Relaxed structures: CeTi2Ge2Sb

In CeTi2Ge2Sb, every Ge atom was replaced by Si, Ga or Sn. Each began in the structure of CeTi2Ge2Sb, and the atoms and the lattice relaxed within its symmetry.

CeTi2Sn2Sb (P4mm), held on the lattice of CeTi2Ge2Sb, spin-polarized, relaxed in PBE (GPAW):
{"group": "P4mm", "cell": {"a": 4.067, "c": 7.871}, "sites": [["Ce", "1b", 0.5, 0.5, 0.6433], ["Sb", "1a", 0, 0, 0.3069], ["Sn", "1a", 0, 0, 0.7707], ["Sn", "1b", 0.5, 0.5, 0.2595], ["Ti", "2c", 0, 0.5, 0.0098]]}
